Computed properties of SrPtZn (P-6m2)

The starting structure is a calculated one from the Alexandria database (agm003160579).

Structure relaxed by r2SCAN in our DFT code. Relaxed separately: PBEsol (our DFT code).

Computing times, on virtual CPUs of a shared AMD EPYC server
Method | k-points | One run
r2SCAN (our DFT code) | 9×9×8 | 22 s on 1 CPU
PBEsol (our DFT code) | 9×9×8 | 15 s on 1 CPU
r2SCAN+SOC (VASP) | 9×9×8 | not given
mBEEF (VASP) | 9×9×8 | not given
HSE06 (our DFT code) | 7×7×7 | 40 s on 2 CPUs
One run is the wall time to compute the 3-atom cell from scratch, at fixed geometry with those k-points, plus any analysis of its bands, orbitals and charges, which differs between methods.

The plasma energy is the unscreened one, from the bands' slopes on the Fermi surface, which was sampled on a fine grid of its own, and not on the k-mesh. It is not the plasmon's energy, which is shifted by transitions between bands. Among metals that have been measured, Drude fits to optical data mostly come within 10% of such values for simple and noble metals. They are up to about 40% lower for transition metals and their compounds, and lower still for strongly correlated ones. The mean over directions is a root mean square. Spin-orbit coupling can matter with Pt: in tests on metals with 5d elements, it lowered the plasma energy by 5% typically and 17% at most. The resistivity is only the part that phonons cause in a perfect, ordered crystal, by the Boltzmann equation with harmonic phonons and no thermal expansion. In tests, half of 74 compounds measured 1.1 to 2 times r2SCAN's value, or 1.2 to 2.1 times PBEsol's, in part from their defects. A quarter measured more, carbides often several times as much, and a few about a third less than was computed. Spin-orbit coupling is left out, and can matter with Pt: in tests with Ta, W, Re, Ir and Pt, leaving it out put the resistivity 4 to 36% low. The mean over directions is the inverse of the mean conductivity, and is near a polycrystal's value.

The crystal is hexagonal (P-6m2). Its primitive cell in extended XYZ format, in Å:
3
Lattice="4.3498 0 0 -2.1749 3.767 0 0 0 4.3214" pbc="T T T"
Zn 2.175 1.256 2.161
Sr 0 0 0
Pt 0 2.511 2.161

Property | Method and value
Formation energy (eV/atom) | r2SCAN gives −0.763, PBEsol gives −0.632
Volume per atom (Å³) | r2SCAN gives 23.60, PBEsol gives 22.89
Resistivity from phonons at 300 K (mean over directions), in μΩ cm | r2SCAN gives 11.24, PBEsol gives 11.46
Drude plasma energy (mean over directions), in eV | r2SCAN gives 4.95, PBEsol gives 4.83

It has no band gap in r2SCAN. It has none in HSE06 either.

At 0 K, r2SCAN finds no imaginary vibration in a supercell of 144 atoms.